Relaxed structures: In5GaAl2As8

One point defect at a time was put into In5GaAl2As8: In vacancy (site 1 of 5); In vacancy (site 3 of 5); In vacancy (site 5 of 5). The perfect cell has 32 atoms. Its lattice was held, and the atoms relaxed.

In5GaAl2As8 (Pm), relaxed in r2SCAN:
{"group": "Pm", "cell": {"a": 6.882, "b": 4.188, "c": 14.564, "beta": 90.06}, "sites": [["Al", "1a", 0.4954, 0, 0.4193], ["Al", "1b", 0.5003, 0.5, 0.659], ["As", "1a", 0.3838, 0, 0.0829], ["As", "1a", 0.3878, 0, 0.5814], ["As", "1a", 0.8613, 0, 0.4081], ["As", "1a", 0.8827, 0, 0.9198], ["As", "1b", 0.3626, 0.5, 0.3472], ["As", "1b", 0.3826, 0.5, 0.8183], ["As", "1b", 0.8582, 0.5, 0.6623], ["As", "1b", 0.882, 0.5, 0.1799], ["Ga", "1b", 0.9979, 0.5, 0.3382], ["In", "1a", 0.0046, 0, 0.0904], ["In", "1a", 0.5035, 0, 0.9105], ["In", "1a", 0, 0, 0.5772], ["In", "1b", 0.0021, 0.5, 0.8292], ["In", "1b", 0.4993, 0.5, 0.1763]]}

In5GaAl2As8 (Pm), relaxed in PBEsol:
{"group": "Pm", "cell": {"a": 6.859, "b": 4.18, "c": 14.513, "beta": 90.06}, "sites": [["Al", "1a", 0.4998, 0, 0.6589], ["Al", "1b", 0.496, 0.5, 0.419], ["As", "1a", 0.3629, 0, 0.3471], ["As", "1a", 0.3824, 0, 0.8187], ["As", "1a", 0.8587, 0, 0.6623], ["As", "1a", 0.8818, 0, 0.1798], ["As", "1b", 0.384, 0.5, 0.0829], ["As", "1b", 0.3871, 0.5, 0.5814], ["As", "1b", 0.8622, 0.5, 0.4078], ["As", "1b", 0.8826, 0.5, 0.9199], ["Ga", "1a", 0.9985, 0, 0.3384], ["In", "1a", 0.0017, 0, 0.8294], ["In", "1a", 0.499, 0, 0.1763], ["In", "1b", 0.0044, 0.5, 0.0905], ["In", "1b", 0.5032, 0.5, 0.9105], ["In", "1b", 0.9997, 0.5, 0.5771]]}

A neutral In vacancy (site 1 of 5) in In5GaAl2As8 (Pm), 32-atom cell, relaxed in r2SCAN:
31
Lattice="-6.8822 4.1876 0.0035 6.8822 4.1876 -0.0035 0.0073 4.1876 -14.5639" pbc="T T T"
In 0.144 4.161 -13.219
As 2.776 8.132 -13.177
In 0.144 8.401 -13.219
As -4.106 8.618 -13.174
In -3.459 6.281 -12.062
As -0.811 6.281 -11.964
As -0.998 10.469 -12.048
Ga -0.085 10.469 -9.752
As -4.431 6.281 -9.558
Ga 0.021 6.281 -9.645
As 2.489 6.281 -9.595
As -0.986 4.184 -8.658
As -0.986 8.379 -8.658
Al -3.514 8.398 -8.53
Al 3.368 8.352 -8.534
In -0.008 4.184 -6.199
In -0.008 8.378 -6.199
As 2.661 4.192 -6.121
As 2.661 8.37 -6.121
Al -3.432 6.281 -4.972
Al 3.437 6.281 -4.959
As -0.976 2.094 -4.928
As -0.967 6.281 -4.927
As -4.207 6.281 -2.623
As 2.647 6.281 -2.598
In 0.045 2.094 -2.502
In 0.014 6.281 -2.475
In -3.441 4.19 -1.16
In 3.441 4.185 -1.164
As -0.792 4.172 -1.142
As 6.09 4.204 -1.146

A neutral In vacancy (site 1 of 5) in In5GaAl2As8 (Pm), 32-atom cell, relaxed in PBEsol:
31
Lattice="-6.8587 4.1797 0.0037 6.8587 4.1797 -0.0037 0.0079 4.1797 -14.5131" pbc="T T T"
In 0.178 4.131 -13.155
In 0.178 8.408 -13.155
As 2.808 8.028 -13.055
As -4.05 8.691 -13.052
In -3.475 6.27 -12.044
As -1.091 10.449 -12.031
As -0.818 6.27 -11.948
As 2.517 6.27 -9.693
Ga -0.099 10.449 -9.748
Ga 0.04 6.27 -9.637
As -4.433 6.27 -9.538
As -0.983 4.182 -8.648
As -0.983 8.357 -8.648
Al 3.345 8.321 -8.532
Al -3.514 8.398 -8.528
In -0.012 4.175 -6.19
In -0.012 8.364 -6.19
As 2.648 4.19 -6.111
As 2.648 8.349 -6.111
Al -3.428 6.27 -4.962
As -0.969 2.09 -4.907
As -0.959 6.27 -4.912
Al 3.417 6.27 -4.924
As -4.183 6.27 -2.597
In 0.051 2.09 -2.485
In 0.013 6.27 -2.462
As 2.645 6.27 -2.545
In -3.437 4.192 -1.102
As -0.786 4.165 -1.119
In 3.421 4.167 -1.106
As 6.073 4.195 -1.122

A neutral In vacancy (site 3 of 5) in In5GaAl2As8 (Pm), 32-atom cell, spin-polarized, relaxed in r2SCAN:
31
Lattice="-6.8822 4.1876 0.0035 6.8822 4.1876 -0.0035 0.0073 4.1876 -14.5639" pbc="T T T"
As 2.639 8.375 -13.35
In 0.01 4.188 -13.311
As -4.252 8.375 -13.332
In 0.023 8.375 -13.237
In -3.458 6.278 -11.959
In 3.424 6.285 -11.963
As -0.819 6.257 -11.915
As -0.819 10.493 -11.915
Ga -0.014 6.273 -9.577
Ga -0.014 10.477 -9.577
As -4.391 6.287 -9.472
As 2.491 6.276 -9.475
As -0.996 4.188 -8.581
As -0.936 8.375 -8.593
Al -3.449 8.375 -8.434
Al 3.378 8.375 -8.402
In -0.077 8.375 -6.064
As 2.609 8.375 -6.058
As 2.92 4.188 -6.027
As -0.899 2.358 -5.105
As -0.899 6.017 -5.105
Al -3.353 6.217 -4.921
Al 3.529 6.345 -4.924
In -0.044 2.123 -2.636
As -4.277 6.269 -2.631
In -0.044 6.252 -2.636
As 2.605 6.294 -2.635
In -3.425 4.188 -1.276
In 3.448 4.188 -1.314
As 6.068 4.188 -1.259
As -0.807 4.188 -1.173

A neutral In vacancy (site 3 of 5) in In5GaAl2As8 (Pm), 32-atom cell, spin-polarized, relaxed in PBEsol (doubtful):
31
Lattice="-6.8587 4.1797 0.0037 6.8587 4.1797 -0.0037 0.0079 4.1797 -14.5131" pbc="T T T"
In 0.014 4.18 -13.278
As -4.224 8.359 -13.298
As 2.638 8.359 -13.311
In 0.026 8.359 -13.154
In -3.441 6.267 -11.907
In 3.417 6.272 -11.91
As -0.806 6.228 -11.831
As -0.806 10.491 -11.831
Ga -0.01 6.212 -9.464
Ga -0.01 10.506 -9.464
As -4.364 6.272 -9.426
As 2.494 6.267 -9.429
As -0.953 8.359 -8.571
Al 3.424 8.359 -8.367
As -0.913 4.18 -8.275
Al -3.464 8.359 -8.335
In -0.073 8.359 -6.058
As 2.598 4.18 -6.009
As 2.596 8.359 -6.033
As -0.878 2.41 -5.179
As -0.878 5.95 -5.179
Al -3.352 6.275 -4.985
Al 3.507 6.264 -4.989
In -0.027 2.135 -2.683
In -0.027 6.224 -2.683
As -4.239 6.255 -2.66
As 2.619 6.284 -2.664
In -3.397 4.18 -1.292
In 3.432 4.18 -1.328
As 6.056 4.18 -1.3
As -0.78 4.18 -1.175

A neutral In vacancy (site 5 of 5) in In5GaAl2As8 (Pm), 32-atom cell, relaxed in r2SCAN:
31
Lattice="-6.8822 4.1876 0.0035 6.8822 4.1876 -0.0035 0.0073 4.1876 -14.5639" pbc="T T T"
In 0.008 4.169 -13.415
As -4.229 8.387 -13.386
In 0.008 8.394 -13.415
As 2.653 8.363 -13.39
In -3.448 6.281 -12.015
As -0.798 6.281 -12.014
In 3.457 6.281 -11.996
As -0.779 10.469 -11.954
Ga -0.009 6.281 -9.663
Ga 0.004 10.469 -9.612
As -4.369 6.281 -9.502
As 2.504 6.281 -9.504
As -0.946 4.201 -8.585
As -0.946 8.362 -8.585
Al -3.473 8.376 -8.424
Al 3.409 8.374 -8.428
As 2.655 4.184 -6.063
In -0.031 4.253 -6.054
In -0.031 8.309 -6.054
As 2.655 8.379 -6.063
As -1.016 2.094 -4.887
Al -3.386 6.281 -4.923
Al 3.384 6.281 -4.876
As -0.922 6.281 -4.642
As -4.281 6.281 -2.618
As 2.442 6.281 -2.568
In -0.028 2.094 -2.424
As -0.705 4.454 -1.389
As -0.705 8.109 -1.389
In -3.342 4.16 -1.344
In 3.54 4.215 -1.347

A neutral In vacancy (site 5 of 5) in In5GaAl2As8 (Pm), 32-atom cell, relaxed in PBEsol:
31
Lattice="-6.8587 4.1797 0.0037 6.8587 4.1797 -0.0037 0.0079 4.1797 -14.5131" pbc="T T T"
In 0.002 4.149 -13.417
As 2.649 8.35 -13.361
As -4.21 8.369 -13.358
In 0.002 8.39 -13.417
In -3.436 6.27 -11.978
As -0.789 6.27 -12.014
In 3.447 6.27 -11.963
As -0.77 10.449 -11.925
Ga -0.011 6.27 -9.65
Ga 0.007 10.449 -9.572
As -4.347 6.27 -9.47
As 2.497 6.27 -9.478
As -0.935 4.198 -8.546
As -0.935 8.341 -8.546
Al -3.46 8.363 -8.387
Al 3.399 8.356 -8.391
As 2.641 4.171 -6.023
In -0.042 4.264 -6.008
In -0.042 8.275 -6.008
As 2.641 8.368 -6.023
As -1.027 2.09 -4.859
Al -3.356 6.27 -4.876
Al 3.344 6.27 -4.818
As -0.88 6.27 -4.497
As -4.275 6.27 -2.581
As 2.327 6.27 -2.524
In -0.055 2.09 -2.392
As -0.666 4.532 -1.464
As -0.666 8.007 -1.464
In -3.302 4.133 -1.355
In 3.556 4.226 -1.358
